Crystal record: LiBSe2 (P3m1)

This crystal was built from LiBS2 (P3m1; itself made from BeO by substitution) by replacing S by Se.

We optimised the atoms and lattice with plane-wave LDA in VASP, keeping the symmetry. For comparison we relaxed it with the machine-learned potential SevenNet-l3i5.

Computing times, on virtual CPUs of a shared server
Method | k-points | One run
LDA (VASP) | 14×14×6 | 55 s on 1 CPU
SevenNet-l3i5 | n/a | under 1 s on 1 CPU
One run is the wall time to compute the 4-atom cell from scratch, at fixed geometry with those k-points, plus any analysis of its bands, orbitals and charges, which differs between methods.

Property | LDA | SevenNet-l3i5
Band gap (eV) | 0.07 | n/a
Formation energy (eV/atom) | −0.321 | −0.345
Volume per atom (Å³) | 17.19 | 18.20
Bulk modulus (GPa) | n/a | 48
Highest TO phonon at Γ (cm⁻¹) | 791 | 717

The LDA gap is so narrow that the bands may be crossed or inverted. The hybrid PBE0@PBE in the program GPAW has no result, as it needs a gap in the underlying bands, and they have none.

At 0 K, LDA finds almost no stiffness against one strain.

{"space_group": "P3m1 (No. 156)", "abc_angstrom": [3.505, 3.505, 6.462], "angles": [90, 90, 120], "sites": [["Li", "1c", 0.6667, 0.3333, 0.5015], ["B", "1b", 0.3333, 0.6667, 0.0329], ["Se", "1b", 0.3333, 0.6667, 0.3259], ["Se", "1c", 0.6667, 0.3333, 0.8947]]}

Li has 4 Se at 2.32 to 2.54 Å; B has 4 Se at 1.89 to 2.21 Å.